Relaxed structures: TiVO4

Biaxial strain was applied to TiVO4 in the (001) plane. Positive strain is tensile. The atoms and the rest of the lattice relaxed, so that the only stress is the imposed one.

TiVO4 (I-4m2), -1.5% biaxial strain in the (001) plane, spin-polarized, relaxed in r2SCAN (VASP):
{"group": "I-4m2", "cell": {"a": 3.697, "c": 9.699}, "sites": [["O", "4e", 0, 0, 0.202], ["O", "4f", 0, 0.5, 0.0414], ["Ti", "2c", 0, 0.5, 0.25], ["V", "2a", 0, 0, 0]]}

TiVO4 (I-4m2), -1.5% biaxial strain in the (001) plane, spin-polarized, relaxed in PBEsol (VASP):
{"group": "I-4m2", "cell": {"a": 3.688, "c": 9.637}, "sites": [["O", "4e", 0, 0, 0.2017], ["O", "4f", 0, 0.5, 0.0401], ["Ti", "2c", 0, 0.5, 0.25], ["V", "2a", 0, 0, 0]]}

TiVO4 (I-4m2), -0.75% biaxial strain in the (001) plane, spin-polarized, relaxed in r2SCAN (VASP):
{"group": "I-4m2", "cell": {"a": 3.725, "c": 9.568}, "sites": [["O", "4e", 0, 0, 0.2038], ["O", "4f", 0, 0.5, 0.0393], ["Ti", "2c", 0, 0.5, 0.25], ["V", "2a", 0, 0, 0]]}

TiVO4 (I-4m2), -0.75% biaxial strain in the (001) plane, spin-polarized, relaxed in PBEsol (VASP):
{"group": "I-4m2", "cell": {"a": 3.716, "c": 9.502}, "sites": [["O", "4e", 0, 0, 0.2036], ["O", "4f", 0, 0.5, 0.038], ["Ti", "2c", 0, 0.5, 0.25], ["V", "2a", 0, 0, 0]]}

TiVO4 (I-4m2), +0.75% biaxial strain in the (001) plane, spin-polarized, relaxed in r2SCAN (VASP):
{"group": "I-4m2", "cell": {"a": 3.781, "c": 9.342}, "sites": [["O", "4e", 0, 0, 0.2071], ["O", "4f", 0, 0.5, 0.036], ["Ti", "2c", 0, 0.5, 0.25], ["V", "2a", 0, 0, 0]]}

TiVO4 (I-4m2), +0.75% biaxial strain in the (001) plane, spin-polarized, relaxed in PBEsol (VASP):
{"group": "I-4m2", "cell": {"a": 3.772, "c": 9.259}, "sites": [["O", "4e", 0, 0, 0.2074], ["O", "4f", 0, 0.5, 0.0343], ["Ti", "2c", 0, 0.5, 0.25], ["V", "2a", 0, 0, 0]]}

TiVO4 (I-4m2), +1.5% biaxial strain in the (001) plane, spin-polarized, relaxed in r2SCAN (VASP):
{"group": "I-4m2", "cell": {"a": 3.81, "c": 9.247}, "sites": [["O", "4e", 0, 0, 0.2085], ["O", "4f", 0, 0.5, 0.0348], ["Ti", "2c", 0, 0.5, 0.25], ["V", "2a", 0, 0, 0]]}

TiVO4 (I-4m2), +1.5% biaxial strain in the (001) plane, spin-polarized, relaxed in PBEsol (VASP):
{"group": "I-4m2", "cell": {"a": 3.8, "c": 9.157}, "sites": [["O", "4e", 0, 0, 0.2091], ["O", "4f", 0, 0.5, 0.0329], ["Ti", "2c", 0, 0.5, 0.25], ["V", "2a", 0, 0, 0]]}

TiVO4 (I-4m2), +1.5% biaxial strain in the (001) plane, other dimensions held, spin-polarized, relaxed in r2SCAN (VASP):
{"group": "I-4m2", "cell": {"a": 3.81, "c": 9.449}, "sites": [["O", "4e", 0, 0, 0.2055], ["O", "4f", 0, 0.5, 0.0382], ["Ti", "2c", 0, 0.5, 0.25], ["V", "2a", 0, 0, 0]]}

TiVO4 (I-4m2), +1.5% biaxial strain in the (001) plane, other dimensions held, spin-polarized, relaxed in PBEsol (VASP):
{"group": "I-4m2", "cell": {"a": 3.8, "c": 9.374}, "sites": [["O", "4e", 0, 0, 0.2057], ["O", "4f", 0, 0.5, 0.0366], ["Ti", "2c", 0, 0.5, 0.25], ["V", "2a", 0, 0, 0]]}
